Relaxed structures: Ni3Fe

In Ni3Fe, one Ni atom in 24 was replaced by Na, Ta or Re. All runs used one cell of 32 atoms, in which the atoms and the lattice relaxed.

Na substituting for Ni in Ni3Fe (Pm-3m), 1 in 24, spin-polarized, relaxed in r2SCAN:
{"group": "P4/mmm", "cell": {"a": 7.093, "c": 7.028}, "sites": [["Fe", "4j", 0.2576, 0.2576, 0], ["Fe", "4k", 0.25, 0.25, 0.5], ["Na", "1a", 0, 0, 0], ["Ni", "1b", 0, 0, 0.5], ["Ni", "1c", 0.5, 0.5, 0], ["Ni", "1d", 0.5, 0.5, 0.5], ["Ni", "2e", 0, 0.5, 0.5], ["Ni", "2f", 0, 0.5, 0], ["Ni", "8s", 0, 0.2571, 0.2565], ["Ni", "8t", 0.2508, 0.5, 0.2514]]}

Na substituting for Ni in Ni3Fe (Pm-3m), 1 in 24, spin-polarized, relaxed in PBEsol:
{"group": "P4/mmm", "cell": {"a": 7.038, "c": 6.994}, "sites": [["Fe", "4j", 0.2581, 0.2581, 0], ["Fe", "4k", 0.2498, 0.2498, 0.5], ["Na", "1a", 0, 0, 0], ["Ni", "1b", 0, 0, 0.5], ["Ni", "1c", 0.5, 0.5, 0], ["Ni", "1d", 0.5, 0.5, 0.5], ["Ni", "2e", 0, 0.5, 0.5], ["Ni", "2f", 0, 0.5, 0], ["Ni", "8s", 0, 0.2568, 0.2563], ["Ni", "8t", 0.2505, 0.5, 0.2512]]}

Ta substituting for Ni in Ni3Fe (Pm-3m), 1 in 24, spin-polarized, relaxed in r2SCAN:
{"group": "P4/mmm", "cell": {"a": 7.074, "c": 7.086}, "sites": [["Fe", "4j", 0.2594, 0.2594, 0], ["Fe", "4k", 0.25, 0.25, 0.5], ["Ni", "1b", 0, 0, 0.5], ["Ni", "1c", 0.5, 0.5, 0], ["Ni", "1d", 0.5, 0.5, 0.5], ["Ni", "2e", 0, 0.5, 0.5], ["Ni", "2f", 0, 0.5, 0], ["Ni", "8s", 0, 0.2553, 0.2534], ["Ni", "8t", 0.2504, 0.5, 0.2533], ["Ta", "1a", 0, 0, 0]]}

Ta substituting for Ni in Ni3Fe (Pm-3m), 1 in 24, spin-polarized, relaxed in PBEsol:
{"group": "P4/mmm", "cell": {"a": 7.016, "c": 7.036}, "sites": [["Fe", "4j", 0.2577, 0.2577, 0], ["Fe", "4k", 0.2501, 0.2501, 0.5], ["Ni", "1b", 0, 0, 0.5], ["Ni", "1c", 0.5, 0.5, 0], ["Ni", "1d", 0.5, 0.5, 0.5], ["Ni", "2e", 0, 0.5, 0.5], ["Ni", "2f", 0, 0.5, 0], ["Ni", "8s", 0, 0.2555, 0.2536], ["Ni", "8t", 0.2504, 0.5, 0.2523], ["Ta", "1a", 0, 0, 0]]}

Re substituting for Ni in Ni3Fe (Pm-3m), 1 in 24, spin-polarized, relaxed in r2SCAN:
{"group": "P4/mmm", "cell": {"a": 7.038, "c": 7.089}, "sites": [["Fe", "4j", 0.2544, 0.2544, 0], ["Fe", "4k", 0.2502, 0.2502, 0.5], ["Ni", "1b", 0, 0, 0.5], ["Ni", "1c", 0.5, 0.5, 0], ["Ni", "1d", 0.5, 0.5, 0.5], ["Ni", "2e", 0, 0.5, 0.5], ["Ni", "2f", 0, 0.5, 0], ["Ni", "8s", 0, 0.2528, 0.2523], ["Ni", "8t", 0.2503, 0.5, 0.2519], ["Re", "1a", 0, 0, 0]]}

Re substituting for Ni in Ni3Fe (Pm-3m), 1 in 24, spin-polarized, relaxed in PBEsol:
{"group": "P4/mmm", "cell": {"a": 6.987, "c": 7.037}, "sites": [["Fe", "4j", 0.2534, 0.2534, 0], ["Fe", "4k", 0.2502, 0.2502, 0.5], ["Ni", "1b", 0, 0, 0.5], ["Ni", "1c", 0.5, 0.5, 0], ["Ni", "1d", 0.5, 0.5, 0.5], ["Ni", "2e", 0, 0.5, 0.5], ["Ni", "2f", 0, 0.5, 0], ["Ni", "8s", 0, 0.2527, 0.2519], ["Ni", "8t", 0.2502, 0.5, 0.2511], ["Re", "1a", 0, 0, 0]]}
